Relaxed structures: Mg3ZnSi4N8

In Mg3ZnSi4N8, every N atom was replaced by P or As. Each began in the structure of Mg3ZnSi4N8, and the atoms and the lattice relaxed within its symmetry.

Mg3ZnSi4P8 (P1), relaxed in PBEsol (VASP):
16
Lattice="6.5391 0.0025 -0.0119 0.0031 7.8973 0.0032 -0.0113 0.0025 6.2947" pbc="T T T"
P 0.65 1.146 0.61
P 3.899 2.906 0.583
P 0.492 4.809 0.845
P 3.573 6.969 0.846
Mg 0.583 0.933 3.13
Mg 3.833 3.027 3.109
Si 0.478 4.939 3.112
Si 3.71 6.871 3.111
P 5.857 6.743 3.751
P 2.588 5.084 3.88
P 2.934 0.859 4.001
P 6.18 3.088 3.989
Si 2.791 1.009 6.249
Si 6.067 2.992 6.238
Zn 2.666 4.922 6.248
Mg 5.937 6.925 6.278
